Relaxed structures: Nb2CO

One point defect at a time was put into Nb2CO: O interstitial; B interstitial. The perfect cell has 36 atoms. Its lattice was held, and the atoms relaxed.

A neutral O interstitial in Nb2CO (P-6m2), 36-atom cell, relaxed in PBE (VASP):
{"group": "R3m", "cell": {"a": 8.961, "c": 17.659}, "sites": [["C", "9b", 0.1046, 0.5523, 0.2205], ["C", "9b", 0.1092, 0.2185, 0.2216], ["C", "9b", 0.1104, 0.2209, 0.8888], ["Nb", "9b", 0.2136, 0.4273, 0.3019], ["Nb", "9b", 0.2194, 0.1097, 0.1427], ["Nb", "9b", 0.2209, 0.1105, 0.9691], ["Nb", "9b", 0.2214, 0.1107, 0.8075], ["Nb", "9b", 0.2218, 0.4436, 0.9703], ["Nb", "9b", 0.2219, 0.1109, 0.4762], ["O", "3a", 0, 0, 0.6612], ["O", "9b", 0.0838, 0.5419, 0.3961], ["O", "9b", 0.1101, 0.2203, 0.3889], ["O", "9b", 0.1107, 0.2214, 0.0557]]}

A neutral B interstitial in Nb2CO (P-6m2), 36-atom cell, relaxed in PBE (VASP):
{"group": "R3m", "cell": {"a": 8.961, "c": 17.659}, "sites": [["B", "3a", 0, 0, 0.8868], ["C", "9b", 0.1083, 0.2165, 0.887], ["C", "9b", 0.1104, 0.2208, 0.2201], ["C", "9b", 0.1107, 0.5554, 0.22], ["Nb", "9b", 0.2178, 0.4356, 0.6354], ["Nb", "9b", 0.2179, 0.4358, 0.4718], ["Nb", "9b", 0.222, 0.444, 0.8067], ["Nb", "9b", 0.222, 0.444, 0.1396], ["Nb", "9b", 0.222, 0.4441, 0.9672], ["Nb", "9b", 0.2222, 0.4443, 0.3002], ["O", "9b", 0.1096, 0.2191, 0.386], ["O", "9b", 0.1102, 0.2205, 0.7198], ["O", "9b", 0.1109, 0.2218, 0.0547]]}
